Relaxed structures: Fe3PtPd4Ni4

Shear strain was applied to Fe3PtPd4Ni4 between [100] and [010]. The strain is the decrease of the right angle between them, in hundredths of a radian. Indices refer to the conventional cell of the ordered crystal (Pmm2). On the tetragonal axes of the simpler crystal in which Ni and Pd aren't told apart, [010] is of the type <100> and [100] is of the type <100>. Only the atoms relaxed in the strained cells.

Fe3PtPd4Ni4 (Pmm2), +0.75% shear strain between [100] and [010], spin-polarized, relaxed in PBE (VASP):
{"group": "P2", "cell": {"a": 3.735, "b": 11.173, "c": 3.79, "beta": 90.43}, "sites": [["Fe", "1a", 0, 0.0131, 0], ["Fe", "1a", 0, 0.3182, 0], ["Fe", "1a", 0, 0.6687, 0], ["Ni", "1b", 0, 0.1731, 0.5], ["Ni", "1b", 0, 0.8414, 0.5], ["Ni", "1c", 0.5, 0.1725, 0], ["Ni", "1d", 0.5, 0.3198, 0.5], ["Pd", "1b", 0, 0.4859, 0.5], ["Pd", "1c", 0.5, 0.4866, 0], ["Pd", "1c", 0.5, 0.8396, 0], ["Pd", "1d", 0.5, 0.6684, 0.5], ["Pt", "1d", 0.5, 0.0126, 0.5]]}

Fe3PtPd4Ni4 (Pmm2), +1.5% shear strain between [100] and [010], spin-polarized, relaxed in PBE (VASP):
{"group": "P2", "cell": {"a": 3.735, "b": 11.173, "c": 3.79, "beta": 90.86}, "sites": [["Fe", "1a", 0, 0.0131, 0], ["Fe", "1a", 0, 0.3182, 0], ["Fe", "1a", 0, 0.6687, 0], ["Ni", "1b", 0, 0.1731, 0.5], ["Ni", "1b", 0, 0.8414, 0.5], ["Ni", "1c", 0.5, 0.1725, 0], ["Ni", "1d", 0.5, 0.3198, 0.5], ["Pd", "1b", 0, 0.4859, 0.5], ["Pd", "1c", 0.5, 0.4866, 0], ["Pd", "1c", 0.5, 0.8396, 0], ["Pd", "1d", 0.5, 0.6684, 0.5], ["Pt", "1d", 0.5, 0.0127, 0.5]]}

Fe3PtPd4Ni4 (Pmm2), +2.25% shear strain between [100] and [010], spin-polarized, relaxed in PBE (VASP):
{"group": "P2", "cell": {"a": 3.735, "b": 11.173, "c": 3.79, "beta": 91.29}, "sites": [["Fe", "1a", 0, 0.0131, 0], ["Fe", "1a", 0, 0.3182, 0], ["Fe", "1a", 0, 0.6687, 0], ["Ni", "1b", 0, 0.1731, 0.5], ["Ni", "1b", 0, 0.8414, 0.5], ["Ni", "1c", 0.5, 0.1725, 0], ["Ni", "1d", 0.5, 0.3198, 0.5], ["Pd", "1b", 0, 0.4858, 0.5], ["Pd", "1c", 0.5, 0.4866, 0], ["Pd", "1c", 0.5, 0.8396, 0], ["Pd", "1d", 0.5, 0.6684, 0.5], ["Pt", "1d", 0.5, 0.0127, 0.5]]}
